Relaxed structures: Ga3Al4P4As3

One point defect at a time was put into Ga3Al4P4As3: As-on-Ga antisite (site 1 of 3); Ga vacancy (site 3 of 3). The perfect cell has 42 atoms. Its lattice was held, and the atoms relaxed.

Ga3Al4P4As3 (R3m), relaxed in r2SCAN+D3(BJ)-ATM:
{"group": "R3m", "cell": {"a": 3.914, "c": 67.102}, "sites": [["Al", "3a", 0, 0, 0.4309], ["Al", "3a", 0, 0, 0.715], ["Al", "3a", 0, 0, 0.8572], ["Al", "3a", 0, 0, 0.9992], ["As", "3a", 0, 0, 0.3945], ["As", "3a", 0, 0, 0.6786], ["As", "3a", 0, 0, 0.9628], ["Ga", "3a", 0, 0, 0.144], ["Ga", "3a", 0, 0, 0.2833], ["Ga", "3a", 0, 0, 0.5704], ["P", "3a", 0, 0, 0.1088], ["P", "3a", 0, 0, 0.2483], ["P", "3a", 0, 0, 0.5351], ["P", "3a", 0, 0, 0.822]]}

A neutral As-on-Ga antisite (site 1 of 3) in Ga3Al4P4As3 (R3m), 42-atom cell, relaxed in r2SCAN:
42
Lattice="-5.8899 3.4005 0 0 6.801 0 1.9633 -1.1335 -22.4665" pbc="T T T"
Al -3.926 2.267 -22.402
Al -0.001 2.268 -22.407
Al -1.965 5.667 -22.407
As -3.924 2.266 -19.957
As 0 2.269 -19.96
As -1.965 5.666 -19.96
Ga 0 0 -19.109
Ga -1.962 3.401 -19.098
Ga -3.926 6.8 -19.098
P 0 0 -16.759
P -1.963 3.401 -16.744
P -3.927 6.801 -16.744
Ga -1.958 1.131 -15.992
Ga -3.932 4.531 -15.992
Ga 0 4.54 -15.992
P -1.954 1.128 -13.622
P -3.935 4.529 -13.622
P 0 4.544 -13.622
Al -3.913 2.259 -12.871
Al 0 2.282 -12.871
Al -1.976 5.66 -12.871
P -3.808 2.198 -10.512
P 0 2.404 -10.512
P -2.082 5.599 -10.512
As 0 0 -9.716
Ga -1.963 3.4 -9.689
Ga -3.927 6.801 -9.689
P -1.964 3.401 -7.323
P -3.927 6.801 -7.323
P 0 0 -7.218
Al -1.978 1.142 -6.549
Al -3.913 4.542 -6.549
Al 0 4.518 -6.549
As -1.968 1.136 -4.099
As -3.921 4.537 -4.099
As 0 4.528 -4.099
Al -3.929 2.269 -3.242
Al 0 2.263 -3.242
Al -1.96 5.669 -3.242
As -3.928 2.268 -0.794
As -0.001 2.265 -0.794
As -1.962 5.669 -0.794

A neutral As-on-Ga antisite (site 1 of 3) in Ga3Al4P4As3 (R3m), 42-atom cell, relaxed in PBEsol:
42
Lattice="-5.8814 3.3956 0 0 6.7913 0 1.9605 -1.1319 -22.43" pbc="T T T"
Al -3.921 2.264 -22.361
Al -0.001 2.265 -22.366
Al -1.962 5.659 -22.366
As -3.918 2.262 -19.916
As 0 2.266 -19.919
As -1.962 5.658 -19.919
Ga 0 0 -19.069
Ga -1.959 3.396 -19.057
Ga -3.921 6.79 -19.057
P -0.001 0 -16.723
P -1.96 3.396 -16.708
P -3.921 6.791 -16.708
Ga -1.956 1.129 -15.962
Ga -3.926 4.525 -15.962
Ga 0 4.533 -15.962
P -1.952 1.127 -13.596
P -3.929 4.523 -13.596
P 0 4.537 -13.596
Al -3.909 2.257 -12.848
Al 0 2.277 -12.847
Al -1.972 5.653 -12.847
P -3.809 2.199 -10.49
P 0 2.392 -10.49
P -2.072 5.595 -10.49
As 0 0 -9.709
Ga -1.96 3.395 -9.677
Ga -3.921 6.791 -9.677
P -1.961 3.396 -7.319
P -3.921 6.791 -7.319
P 0 0 -7.227
Al -1.975 1.14 -6.552
Al -3.907 4.536 -6.552
Al 0 4.512 -6.552
As -1.964 1.134 -4.104
As -3.917 4.529 -4.104
As 0.001 4.523 -4.104
Al -3.923 2.265 -3.241
Al 0 2.26 -3.241
Al -1.957 5.661 -3.241
As -3.923 2.265 -0.794
As -0.001 2.262 -0.794
As -1.96 5.661 -0.794

A neutral As-on-Ga antisite (site 1 of 3) in Ga3Al4P4As3 (R3m), 42-atom cell, relaxed in r2SCAN+D3(BJ)-ATM:
42
Lattice="-5.8707 3.3895 0 0 6.7789 0 1.9569 -1.1298 -22.3672" pbc="T T T"
Al -3.913 2.259 -22.304
Al 0 2.261 -22.309
Al -1.958 5.649 -22.309
As -3.912 2.258 -19.868
As 0 2.261 -19.872
As -1.958 5.648 -19.872
Ga 0 0 -19.024
Ga -1.956 3.39 -19.013
Ga -3.913 6.778 -19.013
P 0 0 -16.683
P -1.957 3.39 -16.668
P -3.914 6.779 -16.668
Ga -1.952 1.127 -15.921
Ga -3.919 4.516 -15.921
Ga 0 4.525 -15.921
P -1.948 1.125 -13.559
P -3.923 4.514 -13.559
P 0 4.53 -13.559
Al -3.901 2.252 -12.813
Al 0 2.275 -12.813
Al -1.97 5.642 -12.813
P -3.794 2.191 -10.462
P 0 2.397 -10.462
P -2.076 5.58 -10.462
As 0 0 -9.678
Ga -1.957 3.389 -9.645
Ga -3.914 6.779 -9.645
P -1.957 3.39 -7.289
P -3.914 6.779 -7.289
P 0 0 -7.194
Al -1.971 1.138 -6.524
Al -3.9 4.527 -6.524
Al 0 4.504 -6.524
As -1.961 1.132 -4.084
As -3.909 4.521 -4.083
As 0 4.514 -4.083
Al -3.916 2.261 -3.229
Al 0 2.256 -3.229
Al -1.954 5.651 -3.229
As -3.915 2.26 -0.791
As -0.001 2.258 -0.791
As -1.956 5.651 -0.791

A neutral Ga vacancy (site 3 of 3) in Ga3Al4P4As3 (R3m), 42-atom cell, relaxed in r2SCAN:
41
Lattice="-5.8899 3.4005 0 0 6.801 0 1.9633 -1.1335 -22.4665" pbc="T T T"
Al 1.945 -1.123 -22.334
Al 0 2.247 -22.333
Al -1.946 5.678 -22.333
As -0.001 2.037 -19.867
As -4.128 2.383 -19.867
As -1.764 5.783 -19.867
Ga -1.964 3.401 -19.127
Ga -3.927 6.802 -19.127
P 0.001 0 -16.847
P -1.963 3.4 -16.759
P -3.926 6.801 -16.759
Ga -1.934 1.116 -16.045
Ga -3.955 4.517 -16.044
Ga 0 4.567 -16.044
P -1.959 1.131 -13.64
P -3.931 4.532 -13.64
P 0 4.539 -13.64
Al -3.927 2.267 -12.886
Al 0 2.266 -12.886
Al -1.963 5.668 -12.886
P -3.925 2.266 -10.497
P 0 2.269 -10.497
P -1.965 5.666 -10.497
Ga 0 0 -9.722
Ga -1.963 3.399 -9.719
Ga -3.926 6.801 -9.719
P -0.001 0 -7.339
P -1.963 3.399 -7.337
P -3.925 6.801 -7.337
Al -1.963 1.133 -6.564
Al -3.926 4.534 -6.572
Al 0 4.534 -6.572
As -1.963 1.134 -4.092
As -3.927 4.534 -4.106
As 0 4.534 -4.106
Al -3.932 2.27 -3.224
Al 0.005 2.27 -3.224
Al -1.963 5.661 -3.224
As -3.934 2.271 -0.761
As 0.008 2.272 -0.761
As -1.963 5.659 -0.761

A neutral Ga vacancy (site 3 of 3) in Ga3Al4P4As3 (R3m), 42-atom cell, relaxed in PBEsol:
41
Lattice="-5.8814 3.3956 0 0 6.7913 0 1.9605 -1.1319 -22.43" pbc="T T T"
Al 1.939 -1.12 -22.258
Al 0 2.238 -22.257
Al -1.938 5.672 -22.257
As 1.694 -0.978 -19.788
As 0 1.959 -19.787
As -1.697 5.812 -19.787
Ga -1.962 3.395 -19.105
Ga -3.921 6.793 -19.105
P 0 0 -16.913
P -1.96 3.396 -16.738
P -3.921 6.791 -16.738
Ga -1.919 1.108 -16.041
Ga -3.962 4.504 -16.04
Ga 0 4.575 -16.04
P -1.953 1.128 -13.639
P -3.929 4.523 -13.64
P 0 4.536 -13.64
Al -3.92 2.263 -12.881
Al 0 2.266 -12.881
Al -1.962 5.658 -12.881
P -3.919 2.262 -10.491
P 0.001 2.267 -10.49
P -1.963 5.657 -10.49
Ga -0.001 0 -9.72
Ga -1.96 3.394 -9.714
Ga -3.92 6.792 -9.714
P -0.001 0.001 -7.336
P -1.96 3.394 -7.333
P -3.919 6.792 -7.333
Al -1.96 1.132 -6.553
Al -3.921 4.527 -6.566
Al 0 4.528 -6.566
As -1.96 1.132 -4.076
As -3.921 4.527 -4.097
As 0 4.528 -4.097
Al -3.928 2.268 -3.201
Al 0.007 2.268 -3.201
Al -1.961 5.651 -3.201
As -3.931 2.27 -0.736
As 0.012 2.27 -0.735
As -1.96 5.646 -0.735

A neutral Ga vacancy (site 3 of 3) in Ga3Al4P4As3 (R3m), 42-atom cell, relaxed in r2SCAN+D3(BJ)-ATM:
41
Lattice="-5.8707 3.3895 0 0 6.7789 0 1.9569 -1.1298 -22.3672" pbc="T T T"
Al 1.937 -1.119 -22.227
Al 0 2.237 -22.227
Al -1.937 5.661 -22.227
As -0.001 2.014 -19.769
As -4.128 2.383 -19.769
As -1.744 5.772 -19.769
Ga -1.958 3.39 -19.045
Ga -3.914 6.779 -19.045
P 0 0 -16.797
P -1.957 3.389 -16.686
P -3.914 6.779 -16.686
Ga -1.925 1.111 -15.98
Ga -3.946 4.501 -15.98
Ga 0 4.556 -15.98
P -1.952 1.127 -13.584
P -3.919 4.516 -13.584
P 0 4.525 -13.584
Al -3.914 2.26 -12.834
Al 0 2.26 -12.834
Al -1.957 5.649 -12.834
P -3.912 2.259 -10.453
P 0.001 2.262 -10.453
P -1.959 5.648 -10.453
Ga 0 0 -9.682
Ga -1.957 3.388 -9.678
Ga -3.913 6.779 -9.678
P -0.001 0.001 -7.306
P -1.957 3.388 -7.304
P -3.912 6.779 -7.304
Al -1.957 1.13 -6.534
Al -3.914 4.519 -6.543
Al 0 4.519 -6.543
As -1.957 1.13 -4.07
As -3.914 4.519 -4.086
As 0 4.52 -4.086
Al -3.92 2.263 -3.206
Al 0.006 2.263 -3.206
Al -1.957 5.642 -3.206
As -3.923 2.265 -0.752
As 0.009 2.265 -0.752
As -1.957 5.638 -0.752
